Computed properties of In3Al2NAs4 (Imm2)

In3Al2NAs4 was built from In3Al2NP4 (Imm2; itself made from InP by substitution) by replacing P by As.

VASP relaxed the cell in r2SCAN, with PBE PAW potentials (N, Al, As, In_d), a 520 eV cutoff, Gaussian smearing of 0.1 eV. A copy was also relaxed with PBEsol (VASP) and the machine-learned potential SevenNet-l3i5.

Computing times, on virtual CPUs of a shared Intel Xeon server
Method | k-points | One run
r2SCAN (VASP) | 8×8×8 | not given
r2SCAN (GPAW) | 8×8×8 | 47 min on 8 CPUs
PBEsol (VASP) | 8×8×8 | not given
r2SCAN+rVV10 (VASP) | 8×8×8 | not given
rMS-RPBEl (VASP) | 8×8×8 | not given
HSE06 (VASP) | 8×8×8 | not given
SevenNet-l3i5 | n/a | under 1 s on 1 CPU
One run is the wall time to compute the 10-atom cell from scratch, at fixed geometry with those k-points, plus any analysis of its bands, orbitals and charges, which differs between methods. HSE06 (VASP) takes its exact exchange from every second k-point along each axis.

The density of states is a broadened average over interpolated bands, and can be 20% or more from the value at the Fermi level itself.

The crystal is orthorhombic (Imm2). Its primitive cell in extended XYZ format, in Å:
10
Lattice="-4.0506 0 0 0 0 -5.5859 2.0253 -10.0899 -2.793" pbc="T T T"
N 0 0 -1.171
Al -2.025 -8.526 -2.913
Al 0 -1.563 -5.706
As 0 -8.248 -7.104
As -2.025 -6.367 -4.131
As 0 -3.723 -1.338
As -2.025 -1.842 -4.311
In 0 -6.029 -5.712
In -2.025 -4.061 -2.919
In -2.025 0 -2.398

Property | r2SCAN | PBEsol | SevenNet-l3i5
Formation energy (eV/atom) | −0.462 | −0.293 | −0.306
Volume per atom (Å³) | 22.83 | 22.68 | 23.86
Bulk modulus (GPa) | n/a | n/a | 57
Density of states at E_F (states/eV per atom) | 0.02 | 0.03 | n/a

It has no band gap in r2SCAN. It has none in HSE06 either.

At 0 K, SevenNet-l3i5 finds no imaginary vibration in a supercell of 80 atoms.